NaLiMg2B2N4 (C222)

This crystal was built from LiMgBN2 (I-4m2) by replacing 50% of the Li by Na in an ordered pattern.

How was it computed?
The geometry is from r2SCAN (our DFT code, 500 eV cutoff) under symmetry constraints. Single-point runs followed with the hybrid HSE06 (VASP). Values from PBEsol (our DFT code) follow a separate relaxation.

Computing times, on virtual CPUs of a shared AMD EPYC server
Method | k-points | One run
r2SCAN (our DFT code) | 6×6×5 | 43 s on 1 CPU
PBEsol (our DFT code) | 6×6×5 | 24 s on 1 CPU
r2SCAN (our DFT code, second run) | 6×6×5 | 26 s on 1 CPU
TASK (VASP) | 6×6×5 | not given
DD-RSH-CAM (VASP) | 3×3×3 | not given
HSE06 (VASP) | 3×3×3 | not given
RPA@r2SCAN (VASP) | n/a | not given
One run is the wall time to compute the 10-atom cell from scratch, at fixed geometry with those k-points, plus any analysis of its bands, orbitals and charges, which differs between methods. One run of DD-RSH-CAM (VASP) leaves out the run for its permittivity. The RPA's time for a cell covers about twenty starts of its program, on the primitive cell and several k-meshes, which count as one run.

Where are the atoms?
data_NaLiMg2B2N4
_symmetry_space_group_name_H-M 'C222'
_symmetry_Int_Tables_number 21
_cell_length_a 5.538
_cell_length_b 8.838
_cell_length_c 5.539
_cell_angle_alpha 90
_cell_angle_beta 90
_cell_angle_gamma 90
loop_
_atom_site_label
_atom_site_fract_x
_atom_site_fract_y
_atom_site_fract_z
Na1 0 0 0
Li1 0 0.5 0.5
B1 0.25 0.25 0.2643
N1 0.2642 0.0988 0.2644
Mg1 0 0 0.5
Mg2 0 0.5 0

What does the calculation predict?
Property | r2SCAN | HSE06 | PBEsol
Band gap (eV) | 2.54 | 3.39 | 2.13
Formation energy (eV/atom) | −0.949 | n/a | −0.818
Volume per atom (Å³) | 13.55 | n/a | 13.60
Mean static permittivity | 5.3 | n/a | 5.5
Harmonic-mean electron mass (m_e) | 0.461 | n/a | 0.461
Harmonic-mean hole mass (m_e) | 1.32 | n/a | 1.30

In r2SCAN the gap is indirect; the valence edge is mainly N p. The hybrid DD-RSH-CAM in the program VASP disagrees on the band gap, giving 4.97 eV. TASK in the program VASP disagrees on the band gap, giving 4.30 eV. The cohesive energies that follow leave out zero-point motion and spin-orbit coupling. Auxiliary-field quantum Monte Carlo (AFQMC, in our DFT code with VASP) gives a cohesive energy of 4.67 ± 0.06 eV/atom at the r2SCAN geometry, while PBEsol gives 4.95, r2SCAN gives 4.70, Hartree-Fock gives 3.08 and the RPA on Hartree-Fock's orbitals gives 4.37.

What is known of its stability?
At 0 K, r2SCAN finds no imaginary vibration at the zone centre, though PBEsol finds almost no stiffness against one strain. The RPA's numerical error is about 5 meV per atom in a crystal with a clear gap and 15 in one without, or at times three times that, so it doesn't resolve smaller differences. In RPA@r2SCAN (VASP), at the r2SCAN geometry, this crystal's formation energy from the elements is −0.917 eV/atom, and its energy of mixing from LiMgBN2 and NaMgBN2 in the I-4m2 structure is −1.8 meV/atom.